Crystal record: As2STe2 (R3m)

This crystal was derived from Sb2STe2 (R3m; itself made from Sb2SeTe2 by substitution) by replacing Sb by As.

How was it computed?
The geometry is from PBE+D3(BJ) (VASP, 450 eV cutoff) under symmetry constraints. Single-point runs followed with G0W0@PBE (VASP). Values from the machine-learned potential PET-OMAD-S+D3(BJ) follow a separate relaxation.

Computing times, on virtual CPUs of a shared server
Method | k-points | One run
PBE+D3(BJ) (VASP) | 7×7×7 | not given
GLLB-SC (GPAW) | 7×7×7 | 2.1 min on 2 CPUs
HSE06@PBE (GPAW) | 4×4×4 | 4 min on 2 CPUs
G0W0@PBE (VASP) | 3×3×3 | not given
PET-OMAD-S+D3(BJ) | n/a | under 1 s on 1 CPU
One run is the wall time to compute the 5-atom cell from scratch, at fixed geometry with those k-points, plus any analysis of its bands, orbitals and charges, which differs between methods.

A machine-learned potential finds that this structure, once disturbed, distorts and gains at least 10 meV per atom. The G0W0@PBE gap is rough, as its k-mesh is coarse. Spin-orbit coupling is left out of the properties listed below, though the crystal holds Te. The formation energy's elemental references include the S8 molecule.

Where are the atoms?
The crystal is trigonal (R3m). Its primitive cell in POSCAR format:
As2STe2
1.0
1.9598 1.1315 9.0378
-1.9598 1.1315 9.0378
0 -2.263 9.0378
S As Te
1 2 2
Direct
0.2143 0.2143 0.2143
0.402 0.402 0.402
0.5947 0.5947 0.5947
0.7954 0.7954 0.7954
0.9936 0.9936 0.9936

What does the calculation predict?
Property | PBE+D3(BJ) | G0W0@PBE | PET-OMAD-S+D3(BJ)
Band gap (eV) | 0.27 | 0.37 | n/a
Formation energy (eV/atom) | −0.040 | n/a | −0.060
Volume per atom (Å³) | 24.05 | n/a | 23.02
Bulk modulus (GPa) | n/a | n/a | 59

The PBE+D3(BJ) gap is so narrow that the bands may be crossed or inverted.

What is known of its stability?
At 0 K, local-orbital revPBE+D3(BJ) in the program CP2K finds it unstable against strain.